Relaxed structures: Li2H4O2BrI

A uniaxial stress strained Li2H4O2BrI along [001]. Positive strain is tensile. Indices refer to the conventional cell of the ordered crystal (Pmm2). The atoms and the rest of the lattice relaxed, so that the only stress is the imposed one.

Li2H4O2BrI (Pmm2), relaxed in LDA (our DFT code):
{"group": "Pmm2", "cell": {"a": 4.114, "b": 5.999, "c": 5.203}, "sites": [["Br", "1d", 0.5, 0.5, 0.2478], ["H", "2e", 0.1886, 0, 0.3534], ["H", "2f", 0.1889, 0.5, 0.6222], ["I", "1c", 0.5, 0, 0.7361], ["Li", "2g", 0, 0.2584, 0.0006], ["O", "1a", 0, 0, 0.2324], ["O", "1b", 0, 0.5, 0.7419]]}

Li2H4O2BrI (Pmm2), relaxed in r2SCAN+D3(BJ) (our DFT code):
{"group": "Pmm2", "cell": {"a": 4.168, "b": 6.117, "c": 5.418}, "sites": [["Br", "1d", 0.5, 0.5, 0.2364], ["H", "2e", 0.1828, 0, 0.3467], ["H", "2f", 0.183, 0.5, 0.6315], ["I", "1c", 0.5, 0, 0.7371], ["Li", "2g", 0, 0.2584, 0.0019], ["O", "1a", 0, 0, 0.2333], ["O", "1b", 0, 0.5, 0.7435]]}

Li2H4O2BrI (Pmm2), -1% uniaxial strain along [001], relaxed in r2SCAN (our DFT code):
{"group": "Pmm2", "cell": {"a": 4.226, "b": 6.209, "c": 5.406}, "sites": [["Br", "1d", 0.5, 0.5, 0.2368], ["H", "2e", 0.1804, 0, 0.3458], ["H", "2f", 0.1807, 0.5, 0.6325], ["I", "1c", 0.5, 0, 0.737], ["Li", "2g", 0, 0.2581, 0.0017], ["O", "1a", 0, 0, 0.2322], ["O", "1b", 0, 0.5, 0.7447]]}

Li2H4O2BrI (Pmm2), -1% uniaxial strain along [001], relaxed in PBEsol (VASP):
{"group": "Pmm2", "cell": {"a": 4.202, "b": 6.167, "c": 5.245}, "sites": [["Br", "1d", 0.5, 0.5, 0.2461], ["H", "2e", 0.1849, 0, 0.3545], ["H", "2f", 0.1851, 0.5, 0.6214], ["I", "1c", 0.5, 0, 0.737], ["Li", "2g", 0, 0.258, 0.0005], ["O", "1a", 0, 0, 0.2348], ["O", "1b", 0, 0.5, 0.7398]]}

Li2H4O2BrI (Pmm2), -1% uniaxial strain along [001], relaxed in LDA (our DFT code):
{"group": "Pmm2", "cell": {"a": 4.135, "b": 6.016, "c": 5.151}, "sites": [["Br", "1d", 0.5, 0.5, 0.2479], ["H", "2e", 0.1879, 0, 0.3549], ["H", "2f", 0.1882, 0.5, 0.6204], ["I", "1c", 0.5, 0, 0.7373], ["Li", "2g", 0, 0.2584, 0.0004], ["O", "1a", 0, 0, 0.2327], ["O", "1b", 0, 0.5, 0.7413]]}

Li2H4O2BrI (Pmm2), -1% uniaxial strain along [001], relaxed in r2SCAN+D3(BJ) (our DFT code):
{"group": "Pmm2", "cell": {"a": 4.185, "b": 6.133, "c": 5.363}, "sites": [["Br", "1d", 0.5, 0.5, 0.2372], ["H", "2e", 0.1822, 0, 0.3482], ["H", "2f", 0.1824, 0.5, 0.6295], ["I", "1c", 0.5, 0, 0.7381], ["Li", "2g", 0, 0.2584, 0.0018], ["O", "1a", 0, 0, 0.2337], ["O", "1b", 0, 0.5, 0.7427]]}

Li2H4O2BrI (Pmm2), -0.5% uniaxial strain along [001], relaxed in r2SCAN (our DFT code):
{"group": "Pmm2", "cell": {"a": 4.218, "b": 6.2, "c": 5.433}, "sites": [["Br", "1d", 0.5, 0.5, 0.2363], ["H", "2e", 0.1807, 0, 0.345], ["H", "2f", 0.1809, 0.5, 0.6335], ["I", "1c", 0.5, 0, 0.7365], ["Li", "2g", 0, 0.2581, 0.0018], ["O", "1a", 0, 0, 0.232], ["O", "1b", 0, 0.5, 0.7452]]}

Li2H4O2BrI (Pmm2), -0.5% uniaxial strain along [001], relaxed in PBEsol (VASP):
{"group": "Pmm2", "cell": {"a": 4.192, "b": 6.158, "c": 5.272}, "sites": [["Br", "1d", 0.5, 0.5, 0.2459], ["H", "2e", 0.1853, 0, 0.3538], ["H", "2f", 0.1855, 0.5, 0.6223], ["I", "1c", 0.5, 0, 0.7365], ["Li", "2g", 0, 0.2581, 0.0006], ["O", "1a", 0, 0, 0.2347], ["O", "1b", 0, 0.5, 0.7401]]}

Li2H4O2BrI (Pmm2), -0.5% uniaxial strain along [001], relaxed in LDA (our DFT code):
{"group": "Pmm2", "cell": {"a": 4.125, "b": 6.008, "c": 5.177}, "sites": [["Br", "1d", 0.5, 0.5, 0.2479], ["H", "2e", 0.1882, 0, 0.3541], ["H", "2f", 0.1885, 0.5, 0.6213], ["I", "1c", 0.5, 0, 0.7367], ["Li", "2g", 0, 0.2584, 0.0005], ["O", "1a", 0, 0, 0.2325], ["O", "1b", 0, 0.5, 0.7417]]}

Li2H4O2BrI (Pmm2), -0.5% uniaxial strain along [001], relaxed in r2SCAN+D3(BJ) (our DFT code):
{"group": "Pmm2", "cell": {"a": 4.176, "b": 6.125, "c": 5.39}, "sites": [["Br", "1d", 0.5, 0.5, 0.2368], ["H", "2e", 0.1825, 0, 0.3475], ["H", "2f", 0.1827, 0.5, 0.6305], ["I", "1c", 0.5, 0, 0.7376], ["Li", "2g", 0, 0.2584, 0.0019], ["O", "1a", 0, 0, 0.2335], ["O", "1b", 0, 0.5, 0.7431]]}

Li2H4O2BrI (Pmm2), +0.5% uniaxial strain along [001], relaxed in r2SCAN (our DFT code):
{"group": "Pmm2", "cell": {"a": 4.203, "b": 6.184, "c": 5.488}, "sites": [["Br", "1d", 0.5, 0.5, 0.2351], ["H", "2e", 0.1812, 0, 0.3434], ["H", "2f", 0.1815, 0.5, 0.6357], ["I", "1c", 0.5, 0, 0.7356], ["Li", "2g", 0, 0.2582, 0.002], ["O", "1a", 0, 0, 0.2315], ["O", "1b", 0, 0.5, 0.7462]]}

Li2H4O2BrI (Pmm2), +0.5% uniaxial strain along [001], relaxed in PBEsol (VASP):
{"group": "Pmm2", "cell": {"a": 4.173, "b": 6.14, "c": 5.325}, "sites": [["Br", "1d", 0.5, 0.5, 0.2453], ["H", "2e", 0.1859, 0, 0.3524], ["H", "2f", 0.1861, 0.5, 0.6241], ["I", "1c", 0.5, 0, 0.7354], ["Li", "2g", 0, 0.2581, 0.0009], ["O", "1a", 0, 0, 0.2344], ["O", "1b", 0, 0.5, 0.7407]]}

Li2H4O2BrI (Pmm2), +0.5% uniaxial strain along [001], relaxed in LDA (our DFT code):
{"group": "Pmm2", "cell": {"a": 4.105, "b": 5.99, "c": 5.229}, "sites": [["Br", "1d", 0.5, 0.5, 0.2478], ["H", "2e", 0.1889, 0, 0.3527], ["H", "2f", 0.1892, 0.5, 0.6231], ["I", "1c", 0.5, 0, 0.7354], ["Li", "2g", 0, 0.2584, 0.0007], ["O", "1a", 0, 0, 0.2321], ["O", "1b", 0, 0.5, 0.7423]]}

Li2H4O2BrI (Pmm2), +0.5% uniaxial strain along [001], relaxed in r2SCAN+D3(BJ) (our DFT code):
{"group": "Pmm2", "cell": {"a": 4.161, "b": 6.109, "c": 5.444}, "sites": [["Br", "1d", 0.5, 0.5, 0.236], ["H", "2e", 0.1831, 0, 0.3459], ["H", "2f", 0.1833, 0.5, 0.6325], ["I", "1c", 0.5, 0, 0.7367], ["Li", "2g", 0, 0.2584, 0.002], ["O", "1a", 0, 0, 0.233], ["O", "1b", 0, 0.5, 0.744]]}

Li2H4O2BrI (Pmm2), +1% uniaxial strain along [001], relaxed in r2SCAN (our DFT code):
{"group": "Pmm2", "cell": {"a": 4.196, "b": 6.176, "c": 5.515}, "sites": [["Br", "1d", 0.5, 0.5, 0.2344], ["H", "2e", 0.1815, 0, 0.3426], ["H", "2f", 0.1817, 0.5, 0.6368], ["I", "1c", 0.5, 0, 0.7352], ["Li", "2g", 0, 0.2582, 0.0021], ["O", "1a", 0, 0, 0.2312], ["O", "1b", 0, 0.5, 0.7467]]}

Li2H4O2BrI (Pmm2), +1% uniaxial strain along [001], relaxed in PBEsol (VASP):
{"group": "Pmm2", "cell": {"a": 4.164, "b": 6.132, "c": 5.351}, "sites": [["Br", "1d", 0.5, 0.5, 0.245], ["H", "2e", 0.1862, 0, 0.3517], ["H", "2f", 0.1864, 0.5, 0.625], ["I", "1c", 0.5, 0, 0.7348], ["Li", "2g", 0, 0.2581, 0.001], ["O", "1a", 0, 0, 0.2342], ["O", "1b", 0, 0.5, 0.7411]]}

Li2H4O2BrI (Pmm2), +1% uniaxial strain along [001], relaxed in LDA (our DFT code):
{"group": "Pmm2", "cell": {"a": 4.095, "b": 5.982, "c": 5.255}, "sites": [["Br", "1d", 0.5, 0.5, 0.2476], ["H", "2e", 0.1893, 0, 0.352], ["H", "2f", 0.1895, 0.5, 0.624], ["I", "1c", 0.5, 0, 0.7348], ["Li", "2g", 0, 0.2584, 0.0008], ["O", "1a", 0, 0, 0.232], ["O", "1b", 0, 0.5, 0.7426]]}

Li2H4O2BrI (Pmm2), +1% uniaxial strain along [001], relaxed in r2SCAN+D3(BJ) (our DFT code):
{"group": "Pmm2", "cell": {"a": 4.153, "b": 6.101, "c": 5.472}, "sites": [["Br", "1d", 0.5, 0.5, 0.2356], ["H", "2e", 0.1833, 0, 0.3451], ["H", "2f", 0.1835, 0.5, 0.6335], ["I", "1c", 0.5, 0, 0.7362], ["Li", "2g", 0, 0.2584, 0.0021], ["O", "1a", 0, 0, 0.2328], ["O", "1b", 0, 0.5, 0.7445]]}

Li2H4O2BrI (Pmm2), +1% uniaxial strain along [001], other dimensions held, relaxed in r2SCAN (our DFT code):
{"group": "Pmm2", "cell": {"a": 4.21, "b": 6.192, "c": 5.515}, "sites": [["Br", "1d", 0.5, 0.5, 0.2344], ["H", "2e", 0.1809, 0, 0.3424], ["H", "2f", 0.1812, 0.5, 0.6371], ["I", "1c", 0.5, 0, 0.7352], ["Li", "2g", 0, 0.2581, 0.0021], ["O", "1a", 0, 0, 0.2311], ["O", "1b", 0, 0.5, 0.747]]}

Li2H4O2BrI (Pmm2), +1% uniaxial strain along [001], other dimensions held, relaxed in PBEsol (VASP):
{"group": "Pmm2", "cell": {"a": 4.182, "b": 6.149, "c": 5.351}, "sites": [["Br", "1d", 0.5, 0.5, 0.2452], ["H", "2e", 0.1855, 0, 0.3515], ["H", "2f", 0.1857, 0.5, 0.6253], ["I", "1c", 0.5, 0, 0.7348], ["Li", "2g", 0, 0.258, 0.0008], ["O", "1a", 0, 0, 0.2341], ["O", "1b", 0, 0.5, 0.7413]]}

Li2H4O2BrI (Pmm2), +1% uniaxial strain along [001], other dimensions held, relaxed in LDA (our DFT code):
{"group": "Pmm2", "cell": {"a": 4.115, "b": 5.999, "c": 5.255}, "sites": [["Br", "1d", 0.5, 0.5, 0.248], ["H", "2e", 0.1885, 0, 0.3517], ["H", "2f", 0.1887, 0.5, 0.6243], ["I", "1c", 0.5, 0, 0.7347], ["Li", "2g", 0, 0.2583, 0.0007], ["O", "1a", 0, 0, 0.2318], ["O", "1b", 0, 0.5, 0.7429]]}

Li2H4O2BrI (Pmm2), +1% uniaxial strain along [001], other dimensions held, relaxed in r2SCAN+D3(BJ) (our DFT code):
{"group": "Pmm2", "cell": {"a": 4.169, "b": 6.118, "c": 5.472}, "sites": [["Br", "1d", 0.5, 0.5, 0.2355], ["H", "2e", 0.1827, 0, 0.3449], ["H", "2f", 0.1829, 0.5, 0.6338], ["I", "1c", 0.5, 0, 0.7361], ["Li", "2g", 0, 0.2583, 0.0021], ["O", "1a", 0, 0, 0.2326], ["O", "1b", 0, 0.5, 0.7447]]}
